Relaxed structures: SnGe6Si

One point defect at a time was put into SnGe6Si: Si vacancy; Ge vacancy (site 6 of 6). The perfect cell has 32 atoms. Its lattice was held, and the atoms relaxed.

SnGe6Si (Cm), relaxed in r2SCAN (our DFT code):
{"group": "Cm", "cell": {"a": 15.112, "b": 4.059, "c": 7.031, "beta": 117.52}, "sites": [["Ge", "2a", 0.0307, 0, 0.3699], ["Ge", "2a", 0.2185, 0, 0.5548], ["Ge", "2a", 0.2252, 0.5, 0.0568], ["Ge", "2a", 0.2802, 0.5, 0.4465], ["Ge", "2a", 0.2851, 0, 0.9528], ["Ge", "2a", 0.4691, 0, 0.1475], ["Si", "2a", 0.4611, 0.5, 0.6145], ["Sn", "2a", 0.0301, 0.5, 0.8572]]}

SnGe6Si (Cm), relaxed in r2SCAN+rVV10 (our DFT code):
{"group": "Cm", "cell": {"a": 15.062, "b": 4.044, "c": 7.005, "beta": 117.5}, "sites": [["Ge", "2a", 0.0308, 0, 0.3699], ["Ge", "2a", 0.2183, 0, 0.5549], ["Ge", "2a", 0.2253, 0.5, 0.0569], ["Ge", "2a", 0.28, 0.5, 0.4465], ["Ge", "2a", 0.2852, 0, 0.9528], ["Ge", "2a", 0.4692, 0, 0.1476], ["Si", "2a", 0.4609, 0.5, 0.6143], ["Sn", "2a", 0.0303, 0.5, 0.8572]]}

SnGe6Si (Cm), relaxed in LDA (CP2K):
{"group": "Cm", "cell": {"a": 14.884, "b": 3.998, "c": 6.922, "beta": 117.54}, "sites": [["Ge", "2a", 0.0308, 0, 0.3695], ["Ge", "2a", 0.2184, 0, 0.5547], ["Ge", "2a", 0.2251, 0.5, 0.0566], ["Ge", "2a", 0.28, 0.5, 0.4464], ["Ge", "2a", 0.2849, 0, 0.9523], ["Ge", "2a", 0.4691, 0, 0.1471], ["Si", "2a", 0.4614, 0.5, 0.6156], ["Sn", "2a", 0.0303, 0.5, 0.8578]]}

A neutral Si vacancy in SnGe6Si (Cm), 32-atom cell, relaxed in r2SCAN (our DFT code):
31
Lattice="-3.2551 -4.0593 6.2321 -3.2551 4.0593 6.2321 -11.8573 4.0593 -6.2474" pbc="T T T"
Ge -12.593 4.062 -3.926
Ge -10.356 4.07 -2.731
Si -6.899 2.03 -2.388
Sn -14.198 6.089 -0.918
Sn -14.167 2.03 -0.816
Ge -10.676 4.038 -0.253
Ge -4.394 -0.038 0.26
Ge -11.909 6.089 0.368
Ge -11.872 2.03 0.545
Ge -8.488 -0.007 0.891
Ge -8.488 4.066 0.891
Ge -8.237 2.03 2.311
Ge -15.848 4.057 2.306
Ge -4.749 -0.033 2.725
Ge -12.345 6.089 2.799
Ge -12.178 2.03 3.036
Ge -6.071 -2.03 3.423
Ge -5.986 2.03 3.383
Ge -13.611 4.049 3.502
Si -2.579 -0.035 3.844
Sn -9.964 0.269 5.14
Sn -9.964 3.79 5.14
Ge -6.409 -2.03 5.892
Ge -6.31 2.03 5.88
Ge -13.931 4.08 5.98
Ge -7.649 0.038 6.493
Ge -4.258 -2.03 7.159
Ge -4.192 2.03 7.16
Ge -11.574 2.03 8.52
Ge -8.004 0.033 8.957
Si -5.834 0.035 10.076

A neutral Si vacancy in SnGe6Si (Cm), 32-atom cell, relaxed in PBEsol (our DFT code):
31
Lattice="-3.2512 -4.0571 6.2269 -3.2512 4.0571 6.2269 -11.8286 4.0571 -6.2345" pbc="T T T"
Ge -12.551 4.066 -3.904
Ge -10.317 4.082 -2.715
Si -6.869 2.029 -2.388
Sn -14.163 6.086 -0.913
Sn -14.127 2.029 -0.792
Ge -10.638 4.034 -0.239
Ge -4.408 -0.046 0.249
Ge -11.875 6.086 0.375
Ge -11.834 2.029 0.579
Ge -8.435 0.018 0.886
Ge -8.435 4.04 0.886
Ge -15.802 4.049 2.322
Ge -8.313 2.029 2.413
Ge -4.757 -0.031 2.718
Ge -12.317 6.086 2.806
Ge -12.067 2.029 3.097
Ge -6.078 -2.029 3.416
Ge -6.002 2.029 3.388
Ge -13.569 4.033 3.512
Si -2.588 -0.042 3.834
Sn -9.951 0.324 5.063
Sn -9.951 3.733 5.063
Ge -6.422 -2.029 5.882
Ge -6.294 2.029 5.883
Ge -13.89 4.08 5.988
Ge -7.659 0.046 6.476
Ge -4.273 -2.029 7.152
Ge -4.179 2.029 7.167
Ge -11.559 2.029 8.483
Ge -8.008 0.031 8.945
Si -5.839 0.042 10.061

A neutral Si vacancy in SnGe6Si (Cm), 32-atom cell, relaxed in r2SCAN+rVV10 (our DFT code):
31
Lattice="-3.2427 -4.044 6.2092 -3.2427 4.044 6.2092 -11.8191 4.044 -6.2279" pbc="T T T"
Ge -12.549 4.049 -3.913
Ge -10.323 4.056 -2.718
Si -6.876 2.022 -2.381
Sn -14.147 6.066 -0.92
Sn -14.117 2.022 -0.808
Ge -10.637 4.021 -0.248
Ge -4.384 -0.043 0.251
Ge -11.867 6.066 0.365
Ge -11.829 2.022 0.555
Ge -8.449 -0.001 0.883
Ge -8.449 4.045 0.883
Ge -8.227 2.022 2.327
Ge -15.791 4.039 2.296
Ge -4.737 -0.034 2.709
Ge -12.305 6.066 2.788
Ge -12.118 2.022 3.045
Ge -6.056 -2.022 3.405
Ge -5.968 2.022 3.368
Ge -13.566 4.032 3.491
Si -2.574 -0.039 3.829
Sn -9.93 0.294 5.095
Sn -9.93 3.75 5.095
Ge -6.394 -2.022 5.864
Ge -6.279 2.022 5.857
Ge -13.88 4.066 5.961
Ge -7.626 0.043 6.46
Ge -4.251 -2.022 7.133
Ge -4.17 2.022 7.138
Ge -11.535 2.022 8.479
Ge -7.98 0.034 8.918
Si -5.817 0.039 10.038

A neutral Si vacancy in SnGe6Si (Cm), 32-atom cell, relaxed in LDA (CP2K):
31
Lattice="-3.2063 -3.9976 6.135 -3.2063 3.9976 6.135 -11.6775 3.9976 -6.149" pbc="T T T"
Ge -12.395 4.005 -3.863
Ge -10.189 4.016 -2.687
Si -6.789 1.999 -2.347
Sn -13.983 5.996 -0.901
Sn -13.95 1.999 -0.795
Ge -10.508 3.979 -0.248
Ge -4.337 -0.041 0.251
Ge -11.728 5.996 0.36
Ge -11.682 1.999 0.542
Ge -8.347 0.002 0.872
Ge -8.347 3.996 0.872
Ge -8.165 1.999 2.327
Ge -15.602 3.99 2.272
Ge -4.691 -0.03 2.68
Ge -12.16 5.996 2.755
Ge -11.941 1.999 3.013
Ge -5.914 1.999 3.333
Ge -5.987 -1.999 3.363
Ge -13.396 3.979 3.448
Si -2.544 -0.037 3.791
Sn -9.814 0.29 5.034
Sn -9.814 3.708 5.034
Ge -6.324 -1.999 5.792
Ge -6.211 1.999 5.793
Ge -13.714 4.016 5.887
Ge -7.543 0.041 6.386
Ge -4.201 -1.999 7.042
Ge -4.121 1.999 7.055
Ge -11.401 1.999 8.372
Ge -7.897 0.03 8.815
Si -5.751 0.037 9.926

A neutral Ge vacancy (site 6 of 6) in SnGe6Si (Cm), 32-atom cell, relaxed in r2SCAN (our DFT code):
31
Lattice="-3.2551 -4.0593 6.2321 -3.2551 4.0593 6.2321 -11.8573 4.0593 -6.2474" pbc="T T T"
Ge -12.269 4.059 -3.751
Si -6.86 1.96 -2.44
Sn -14.358 2.067 -0.954
Sn -14.358 6.052 -0.954
Ge -12.014 1.938 0.188
Ge -12.014 6.18 0.188
Ge -10.825 4.059 0.276
Ge -4.304 0 0.37
Ge -8.454 0 0.95
Ge -8.508 4.059 0.992
Ge -15.945 4.059 2.203
Ge -8.227 2.022 2.337
Ge -12.096 2.527 2.545
Ge -12.096 5.591 2.545
Ge -4.731 0 2.792
Ge -6.016 -2.017 3.478
Ge -6.016 2.017 3.478
Ge -13.784 4.059 3.458
Si -2.5 0 3.715
Si -10.115 2.099 3.792
Sn -10.048 0 5.251
Sn -9.839 4.059 5.383
Ge -6.36 -2.01 5.947
Ge -6.36 2.01 5.947
Ge -13.832 4.059 5.952
Ge -7.692 0 6.524
Ge -4.242 -2.134 7.228
Ge -4.242 2.134 7.228
Ge -11.482 2.037 8.569
Ge -8.054 0 8.975
Si -5.874 0 10.04

A neutral Ge vacancy (site 6 of 6) in SnGe6Si (Cm), 32-atom cell, relaxed in PBEsol (our DFT code):
31
Lattice="-3.2512 -4.0571 6.2269 -3.2512 4.0571 6.2269 -11.8286 4.0571 -6.2345" pbc="T T T"
Ge -12.193 4.057 -3.741
Si -6.917 2.014 -2.453
Sn -14.237 2.064 -0.912
Sn -14.237 6.05 -0.912
Ge -10.678 4.057 -0.224
Ge -4.342 0 0.341
Ge -11.924 1.998 0.303
Ge -11.924 6.116 0.303
Ge -8.49 0 0.91
Ge -8.53 4.057 0.957
Ge -8.26 2.009 2.316
Ge -15.842 4.057 2.266
Ge -12.343 2.016 2.734
Ge -12.343 6.099 2.734
Ge -4.707 0 2.779
Ge -13.622 4.057 3.423
Ge -6.02 -2.012 3.462
Ge -6.02 2.012 3.462
Si -2.468 0 3.727
Si -10.168 2.043 3.774
Sn -9.925 0 5.317
Sn -9.887 4.057 5.317
Ge -6.324 -2.035 5.945
Ge -6.324 2.035 5.945
Ge -13.88 4.057 5.902
Ge -7.595 0 6.56
Ge -4.191 -2.113 7.229
Ge -4.191 2.113 7.229
Ge -11.511 2.049 8.543
Ge -8.02 0 8.995
Si -5.843 0 10.055

A neutral Ge vacancy (site 6 of 6) in SnGe6Si (Cm), 32-atom cell, relaxed in r2SCAN+rVV10 (our DFT code):
31
Lattice="-3.2427 -4.044 6.2092 -3.2427 4.044 6.2092 -11.8191 4.044 -6.2279" pbc="T T T"
Ge -12.202 4.044 -3.731
Si -6.847 1.955 -2.436
Sn -14.311 2.061 -0.955
Sn -14.311 6.027 -0.955
Ge -11.974 1.93 0.181
Ge -10.783 4.044 0.243
Ge -11.974 6.158 0.181
Ge -4.292 0 0.365
Ge -8.424 0 0.946
Ge -8.482 4.044 0.989
Ge -15.89 4.044 2.193
Ge -8.198 2.013 2.33
Ge -12.079 2.483 2.54
Ge -12.079 5.605 2.54
Ge -4.709 0 2.78
Ge -13.738 4.044 3.441
Ge -5.994 -2.008 3.466
Ge -5.994 2.008 3.466
Si -2.48 0 3.695
Si -10.09 2.089 3.773
Sn -10.012 0 5.234
Sn -9.807 4.044 5.358
Ge -6.333 -2.004 5.928
Ge -6.333 2.004 5.928
Ge -13.781 4.044 5.926
Ge -7.663 0 6.499
Ge -4.221 -2.13 7.208
Ge -4.221 2.13 7.208
Ge -11.441 2.031 8.539
Ge -8.028 0 8.941
Si -5.856 0 10.001

A neutral Ge vacancy (site 6 of 6) in SnGe6Si (Cm), 32-atom cell, relaxed in LDA (CP2K):
31
Lattice="-3.2063 -3.9976 6.135 -3.2063 3.9976 6.135 -11.6775 3.9976 -6.149" pbc="T T T"
Ge -12.008 3.998 -3.687
Si -6.789 1.949 -2.406
Sn -14.115 2.037 -0.937
Sn -14.115 5.958 -0.937
Ge -10.619 3.998 0.08
Ge -11.825 1.925 0.214
Ge -11.825 6.07 0.214
Ge -4.258 0 0.353
Ge -8.335 0 0.92
Ge -8.396 3.998 0.976
Ge -15.687 3.998 2.174
Ge -8.113 1.983 2.299
Ge -12.055 2.25 2.584
Ge -12.055 5.745 2.584
Ge -4.638 0 2.747
Ge -5.922 -1.98 3.424
Ge -5.922 1.98 3.424
Ge -13.543 3.998 3.383
Si -2.417 0 3.655
Si -9.996 2.049 3.729
Sn -9.865 0 5.2
Sn -9.711 3.998 5.277
Ge -13.638 3.998 5.843
Ge -6.253 -1.99 5.86
Ge -6.253 1.99 5.86
Ge -7.548 0 6.439
Ge -4.151 -2.104 7.117
Ge -4.151 2.104 7.117
Ge -11.32 2.014 8.434
Ge -7.934 0 8.845
Si -5.777 0 9.893
